Relaxed structures: MgCdRh8Zn4Ge2

In MgCdRh8Zn4Ge2, every Ge atom was replaced by Si or Sn. Each began in the structure of MgCdRh8Zn4Ge2, and the atoms and the lattice relaxed within its symmetry.

MgCdRh8Zn4Ge2 (I4/mmm), relaxed in optPBE-vdW (VASP):
{"group": "I4/mmm", "cell": {"a": 6.11, "c": 12.416}, "sites": [["Cd", "2a", 0, 0, 0], ["Ge", "4d", 0, 0.5, 0.25], ["Mg", "2b", 0, 0, 0.5], ["Rh", "16m", 0.2471, 0.2471, 0.3672], ["Zn", "4c", 0, 0.5, 0], ["Zn", "4e", 0, 0, 0.2487]]}

MgCdRh8Zn4Ge2 (I4/mmm), relaxed in r2SCAN+D3(BJ)-ATM+SOC (our DFT code):
{"group": "I4/mmm", "cell": {"a": 6.009, "c": 12.198}, "sites": [["Cd", "2a", 0, 0, 0], ["Ge", "4d", 0, 0.5, 0.25], ["Mg", "2b", 0, 0, 0.5], ["Rh", "16m", 0.2477, 0.2477, 0.3676], ["Zn", "4c", 0, 0.5, 0], ["Zn", "4e", 0, 0, 0.2492]]}

MgCdRh8Zn4Ge2 (I4/mmm), relaxed in HISS (our DFT code):
{"group": "I4/mmm", "cell": {"a": 5.995, "c": 12.184}, "sites": [["Cd", "2a", 0, 0, 0], ["Ge", "4d", 0, 0.5, 0.25], ["Mg", "2b", 0, 0, 0.5], ["Rh", "16m", 0.2473, 0.2473, 0.3669], ["Zn", "4c", 0, 0.5, 0], ["Zn", "4e", 0, 0, 0.2488]]}

MgCdRh8Zn4Si2 (I4/mmm), relaxed in PBEsol (our DFT code):
{"group": "I4/mmm", "cell": {"a": 5.929, "c": 12.219}, "sites": [["Cd", "2a", 0, 0, 0], ["Mg", "2b", 0, 0, 0.5], ["Rh", "16m", 0.2486, 0.2486, 0.3652], ["Si", "4d", 0, 0.5, 0.25], ["Zn", "4c", 0, 0.5, 0], ["Zn", "4e", 0, 0, 0.2498]]}

MgCdRh8Zn4Si2 (I4/mmm), relaxed in optPBE-vdW (VASP):
{"group": "I4/mmm", "cell": {"a": 6.034, "c": 12.448}, "sites": [["Cd", "2a", 0, 0, 0], ["Mg", "2b", 0, 0, 0.5], ["Rh", "16m", 0.2476, 0.2476, 0.3648], ["Si", "4d", 0, 0.5, 0.25], ["Zn", "4c", 0, 0.5, 0], ["Zn", "4e", 0, 0, 0.2489]]}

MgCdRh8Zn4Si2 (I4/mmm), relaxed in r2SCAN+D3(BJ)-ATM+SOC (our DFT code):
{"group": "I4/mmm", "cell": {"a": 5.938, "c": 12.22}, "sites": [["Cd", "2a", 0, 0, 0], ["Mg", "2b", 0, 0, 0.5], ["Rh", "16m", 0.2481, 0.2481, 0.3653], ["Si", "4d", 0, 0.5, 0.25], ["Zn", "4c", 0, 0.5, 0], ["Zn", "4e", 0, 0, 0.2494]]}

MgCdRh8Zn4Si2 (I4/mmm), relaxed in HSE06 (our DFT code):
{"group": "I4/mmm", "cell": {"a": 5.949, "c": 12.254}, "sites": [["Cd", "2a", 0, 0, 0], ["Mg", "2b", 0, 0, 0.5], ["Rh", "16m", 0.2479, 0.2479, 0.3647], ["Si", "4d", 0, 0.5, 0.25], ["Zn", "4c", 0, 0.5, 0], ["Zn", "4e", 0, 0, 0.2491]]}

MgCdRh8Zn4Si2 (I4/mmm), relaxed in HISS (our DFT code):
{"group": "I4/mmm", "cell": {"a": 5.927, "c": 12.2}, "sites": [["Cd", "2a", 0, 0, 0], ["Mg", "2b", 0, 0, 0.5], ["Rh", "16m", 0.2478, 0.2478, 0.3647], ["Si", "4d", 0, 0.5, 0.25], ["Zn", "4c", 0, 0.5, 0], ["Zn", "4e", 0, 0, 0.249]]}

MgCdRh8Zn4Sn2 (I4/mmm), relaxed in PBEsol (our DFT code):
{"group": "I4/mmm", "cell": {"a": 6.143, "c": 12.251}, "sites": [["Cd", "2a", 0, 0, 0], ["Mg", "2b", 0, 0, 0.5], ["Rh", "16m", 0.2476, 0.2476, 0.3737], ["Sn", "4d", 0, 0.5, 0.25], ["Zn", "4c", 0, 0.5, 0], ["Zn", "4e", 0, 0, 0.2498]]}

MgCdRh8Zn4Sn2 (I4/mmm), relaxed in optPBE-vdW (VASP):
{"group": "I4/mmm", "cell": {"a": 6.258, "c": 12.48}, "sites": [["Cd", "2a", 0, 0, 0], ["Mg", "2b", 0, 0, 0.5], ["Rh", "16m", 0.2464, 0.2464, 0.3734], ["Sn", "4d", 0, 0.5, 0.25], ["Zn", "4c", 0, 0.5, 0], ["Zn", "4e", 0, 0, 0.2492]]}

MgCdRh8Zn4Sn2 (I4/mmm), relaxed in r2SCAN+D3(BJ)-ATM+SOC (our DFT code):
{"group": "I4/mmm", "cell": {"a": 6.152, "c": 12.272}, "sites": [["Cd", "2a", 0, 0, 0], ["Mg", "2b", 0, 0, 0.5], ["Rh", "16m", 0.2471, 0.2471, 0.3737], ["Sn", "4d", 0, 0.5, 0.25], ["Zn", "4c", 0, 0.5, 0], ["Zn", "4e", 0, 0, 0.2496]]}

MgCdRh8Zn4Sn2 (I4/mmm), relaxed in HSE06 (our DFT code):
{"group": "I4/mmm", "cell": {"a": 6.165, "c": 12.311}, "sites": [["Cd", "2a", 0, 0, 0], ["Mg", "2b", 0, 0, 0.5], ["Rh", "16m", 0.2469, 0.2469, 0.373], ["Sn", "4d", 0, 0.5, 0.25], ["Zn", "4c", 0, 0.5, 0], ["Zn", "4e", 0, 0, 0.2494]]}

MgCdRh8Zn4Sn2 (I4/mmm), relaxed in HISS (our DFT code):
{"group": "I4/mmm", "cell": {"a": 6.139, "c": 12.263}, "sites": [["Cd", "2a", 0, 0, 0], ["Mg", "2b", 0, 0, 0.5], ["Rh", "16m", 0.2468, 0.2468, 0.3728], ["Sn", "4d", 0, 0.5, 0.25], ["Zn", "4c", 0, 0.5, 0], ["Zn", "4e", 0, 0, 0.2493]]}

MgCdRh8Zn4Sn2 (I4/mmm), held on the lattice of MgCdRh8Zn4Ge2, relaxed in r2SCAN (our DFT code):
{"group": "I4/mmm", "cell": {"a": 6.024, "c": 12.233}, "sites": [["Cd", "2a", 0, 0, 0], ["Mg", "2b", 0, 0, 0.5], ["Rh", "16m", 0.2467, 0.2467, 0.3742], ["Sn", "4d", 0, 0.5, 0.25], ["Zn", "4c", 0, 0.5, 0], ["Zn", "4e", 0, 0, 0.2489]]}

MgCdRh8Zn4Sn2 (I4/mmm), held on the lattice of MgCdRh8Zn4Ge2, relaxed in PBEsol (our DFT code):
{"group": "I4/mmm", "cell": {"a": 5.998, "c": 12.19}, "sites": [["Cd", "2a", 0, 0, 0], ["Mg", "2b", 0, 0, 0.5], ["Rh", "16m", 0.247, 0.247, 0.3743], ["Sn", "4d", 0, 0.5, 0.25], ["Zn", "4c", 0, 0.5, 0], ["Zn", "4e", 0, 0, 0.249]]}

MgCdRh8Zn4Sn2 (I4/mmm), held on the lattice of MgCdRh8Zn4Ge2, relaxed in optPBE-vdW (VASP):
{"group": "I4/mmm", "cell": {"a": 6.11, "c": 12.416}, "sites": [["Cd", "2a", 0, 0, 0], ["Mg", "2b", 0, 0, 0.5], ["Rh", "16m", 0.246, 0.246, 0.3741], ["Sn", "4d", 0, 0.5, 0.25], ["Zn", "4c", 0, 0.5, 0], ["Zn", "4e", 0, 0, 0.2484]]}

MgCdRh8Zn4Sn2 (I4/mmm), held on the lattice of MgCdRh8Zn4Ge2, relaxed in r2SCAN+D3(BJ)-ATM+SOC (our DFT code):
{"group": "I4/mmm", "cell": {"a": 6.009, "c": 12.198}, "sites": [["Cd", "2a", 0, 0, 0], ["Mg", "2b", 0, 0, 0.5], ["Rh", "16m", 0.2466, 0.2466, 0.3743], ["Sn", "4d", 0, 0.5, 0.25], ["Zn", "4c", 0, 0.5, 0], ["Zn", "4e", 0, 0, 0.2488]]}

MgCdRh8Zn4Sn2 (I4/mmm), held on the lattice of MgCdRh8Zn4Ge2, relaxed in HSE06 (our DFT code):
{"group": "I4/mmm", "cell": {"a": 6.02, "c": 12.234}, "sites": [["Cd", "2a", 0, 0, 0], ["Mg", "2b", 0, 0, 0.5], ["Rh", "16m", 0.2465, 0.2465, 0.3737], ["Sn", "4d", 0, 0.5, 0.25], ["Zn", "4c", 0, 0.5, 0], ["Zn", "4e", 0, 0, 0.2487]]}

MgCdRh8Zn4Sn2 (I4/mmm), held on the lattice of MgCdRh8Zn4Ge2, relaxed in HISS (our DFT code):
{"group": "I4/mmm", "cell": {"a": 5.995, "c": 12.182}, "sites": [["Cd", "2a", 0, 0, 0], ["Mg", "2b", 0, 0, 0.5], ["Rh", "16m", 0.2464, 0.2464, 0.3735], ["Sn", "4d", 0, 0.5, 0.25], ["Zn", "4c", 0, 0.5, 0], ["Zn", "4e", 0, 0, 0.2486]]}
